Relaxed structures: Pb2SeS

In Pb2SeS, one Pb atom in 16 (next to 1 S and 5 Se) was replaced by Ag, Sb or Bi. All runs used one cell of 32 atoms, in which the atoms and the lattice relaxed.

Pb2SeS (P4/nmm), relaxed in PBEsol:
{"group": "P4/nmm", "origin": 2, "cell": {"a": 4.25, "c": 11.972}, "sites": [["Pb", "2c", 0.25, 0.25, 0.1203], ["Pb", "2c", 0.25, 0.25, 0.6302], ["S", "2c", 0.25, 0.25, 0.8808], ["Se", "2c", 0.25, 0.25, 0.3791]]}

Ag substituting for Pb (next to 1 S and 5 Se) in Pb2SeS (P4/nmm), 1 in 16, relaxed in r2SCAN:
{"group": "I4mm", "cell": {"a": 8.519, "c": 24.14}, "sites": [["Ag", "2a", 0, 0, 0.7563], ["Pb", "2a", 0, 0, 0.2532], ["Pb", "2a", 0, 0, 0.4991], ["Pb", "2a", 0, 0, 0.9961], ["Pb", "4b", 0, 0.5, 0.2531], ["Pb", "4b", 0, 0.5, 0.4974], ["Pb", "8c", 0.2483, 0.2483, 0.8761], ["Pb", "8c", 0.2486, 0.2486, 0.6236], ["S", "2a", 0, 0, 0.3753], ["S", "2a", 0, 0, 0.8753], ["S", "4b", 0, 0.5, 0.3746], ["S", "8c", 0.25, 0.25, 0.9991], ["Se", "2a", 0, 0, 0.1248], ["Se", "2a", 0, 0, 0.6258], ["Se", "4b", 0, 0.5, 0.124], ["Se", "8c", 0.2417, 0.2417, 0.7501]]}

Ag substituting for Pb (next to 1 S and 5 Se) in Pb2SeS (P4/nmm), 1 in 16, relaxed in PBEsol:
{"group": "I4mm", "cell": {"a": 8.419, "c": 23.782}, "sites": [["Ag", "2a", 0, 0, 0.7555], ["Pb", "2a", 0, 0, 0.2531], ["Pb", "2a", 0, 0, 0.4999], ["Pb", "2a", 0, 0, 0.9956], ["Pb", "4b", 0, 0.5, 0.2528], ["Pb", "4b", 0, 0.5, 0.4973], ["Pb", "8c", 0.2485, 0.2485, 0.8759], ["Pb", "8c", 0.2488, 0.2488, 0.6232], ["S", "2a", 0, 0, 0.3763], ["S", "2a", 0, 0, 0.8728], ["S", "4b", 0, 0.5, 0.3749], ["S", "8c", 0.25, 0.25, 0.9994], ["Se", "2a", 0, 0, 0.1243], ["Se", "2a", 0, 0, 0.6291], ["Se", "4b", 0, 0.5, 0.1243], ["Se", "8c", 0.2404, 0.2404, 0.7501]]}

Ag substituting for Pb (next to 1 S and 5 Se) in Pb2SeS (P4/nmm), 1 in 16, relaxed in HSE06:
{"group": "I4mm", "cell": {"a": 8.498, "c": 24.259}, "sites": [["Ag", "2a", 0, 0, 0.753], ["Pb", "2a", 0, 0, 0.2536], ["Pb", "2a", 0, 0, 0.4984], ["Pb", "2a", 0, 0, 0.9962], ["Pb", "4b", 0, 0.5, 0.2533], ["Pb", "4b", 0, 0.5, 0.4973], ["Pb", "8c", 0.2479, 0.2479, 0.8766], ["Pb", "8c", 0.2489, 0.2489, 0.6231], ["S", "2a", 0, 0, 0.3741], ["S", "2a", 0, 0, 0.8778], ["S", "4b", 0, 0.5, 0.3752], ["S", "8c", 0.2499, 0.2499, 0.4991], ["Se", "2a", 0, 0, 0.1265], ["Se", "2a", 0, 0, 0.624], ["Se", "4b", 0, 0.5, 0.1243], ["Se", "8c", 0.2419, 0.2419, 0.7502]]}

Sb substituting for Pb (next to 1 S and 5 Se) in Pb2SeS (P4/nmm), 1 in 16, relaxed in r2SCAN:
{"group": "I4mm", "cell": {"a": 8.593, "c": 24.208}, "sites": [["Pb", "2a", 0, 0, 0.0009], ["Pb", "2a", 0, 0, 0.2545], ["Pb", "2a", 0, 0, 0.5007], ["Pb", "4b", 0, 0.5, 0.2531], ["Pb", "4b", 0, 0.5, 0.4982], ["Pb", "8c", 0.2477, 0.2477, 0.3783], ["Pb", "8c", 0.2486, 0.2486, 0.6223], ["S", "2a", 0, 0, 0.3733], ["S", "2a", 0, 0, 0.8643], ["S", "4b", 0, 0.5, 0.3759], ["S", "8c", 0.2499, 0.2499, 0.9988], ["Sb", "2a", 0, 0, 0.7576], ["Se", "2a", 0, 0, 0.1212], ["Se", "2a", 0, 0, 0.6246], ["Se", "4b", 0, 0.5, 0.1247], ["Se", "8c", 0.2427, 0.2427, 0.7503]]}

Sb substituting for Pb (next to 1 S and 5 Se) in Pb2SeS (P4/nmm), 1 in 16, relaxed in PBEsol:
{"group": "I4mm", "cell": {"a": 8.484, "c": 23.868}, "sites": [["Pb", "2a", 0, 0, 0.2532], ["Pb", "2a", 0, 0, 0.4989], ["Pb", "2a", 0, 0, 0.9982], ["Pb", "4b", 0, 0.5, 0.2532], ["Pb", "4b", 0, 0.5, 0.498], ["Pb", "8c", 0.2494, 0.2494, 0.3778], ["Pb", "8c", 0.2496, 0.2496, 0.6214], ["S", "2a", 0, 0, 0.3758], ["S", "2a", 0, 0, 0.868], ["S", "4b", 0, 0.5, 0.3758], ["S", "8c", 0.25, 0.25, 0.9992], ["Sb", "2a", 0, 0, 0.754], ["Se", "2a", 0, 0, 0.1235], ["Se", "2a", 0, 0, 0.6297], ["Se", "4b", 0, 0.5, 0.125], ["Se", "8c", 0.2429, 0.2429, 0.7502]]}

Bi substituting for Pb (next to 1 S and 5 Se) in Pb2SeS (P4/nmm), 1 in 16, relaxed in r2SCAN:
{"group": "I4mm", "cell": {"a": 8.604, "c": 24.204}, "sites": [["Bi", "2a", 0, 0, 0.7533], ["Pb", "2a", 0, 0, 0.2535], ["Pb", "2a", 0, 0, 0.4975], ["Pb", "2a", 0, 0, 0.999], ["Pb", "4b", 0, 0.5, 0.2529], ["Pb", "4b", 0, 0.5, 0.4977], ["Pb", "8c", 0.2497, 0.2497, 0.3781], ["Pb", "8c", 0.2499, 0.2499, 0.6212], ["S", "2a", 0, 0, 0.376], ["S", "2a", 0, 0, 0.8704], ["S", "4b", 0, 0.5, 0.376], ["S", "8c", 0.25, 0.25, 0.4992], ["Se", "2a", 0, 0, 0.1236], ["Se", "2a", 0, 0, 0.6283], ["Se", "4b", 0, 0.5, 0.1249], ["Se", "8c", 0.2455, 0.2455, 0.7504]]}

Bi substituting for Pb (next to 1 S and 5 Se) in Pb2SeS (P4/nmm), 1 in 16, relaxed in PBEsol:
{"group": "I4mm", "cell": {"a": 8.501, "c": 23.901}, "sites": [["Bi", "2a", 0, 0, 0.7528], ["Pb", "2a", 0, 0, 0.2531], ["Pb", "2a", 0, 0, 0.4976], ["Pb", "2a", 0, 0, 0.9982], ["Pb", "4b", 0, 0.5, 0.253], ["Pb", "4b", 0, 0.5, 0.4978], ["Pb", "8c", 0.2496, 0.2496, 0.3779], ["Pb", "8c", 0.2498, 0.2498, 0.121], ["S", "2a", 0, 0, 0.3762], ["S", "2a", 0, 0, 0.8715], ["S", "4b", 0, 0.5, 0.3759], ["S", "8c", 0.25, 0.25, 0.4994], ["Se", "2a", 0, 0, 0.1244], ["Se", "2a", 0, 0, 0.6286], ["Se", "4b", 0, 0.5, 0.1252], ["Se", "8c", 0.2461, 0.2461, 0.7503]]}

Bi substituting for Pb (next to 1 S and 5 Se) in Pb2SeS (P4/nmm), 1 in 16, relaxed in r2SCAN+rVV10:
{"group": "I4mm", "cell": {"a": 8.555, "c": 24.063}, "sites": [["Bi", "2a", 0, 0, 0.7528], ["Pb", "2a", 0, 0, 0.2528], ["Pb", "2a", 0, 0, 0.4976], ["Pb", "2a", 0, 0, 0.9983], ["Pb", "4b", 0, 0.5, 0.253], ["Pb", "4b", 0, 0.5, 0.4979], ["Pb", "8c", 0.2495, 0.2495, 0.3781], ["Pb", "8c", 0.2499, 0.2499, 0.1214], ["S", "2a", 0, 0, 0.3763], ["S", "2a", 0, 0, 0.8711], ["S", "4b", 0, 0.5, 0.3759], ["S", "8c", 0.25, 0.25, 0.9992], ["Se", "2a", 0, 0, 0.1241], ["Se", "2a", 0, 0, 0.6285], ["Se", "4b", 0, 0.5, 0.1249], ["Se", "8c", 0.2458, 0.2458, 0.7502]]}
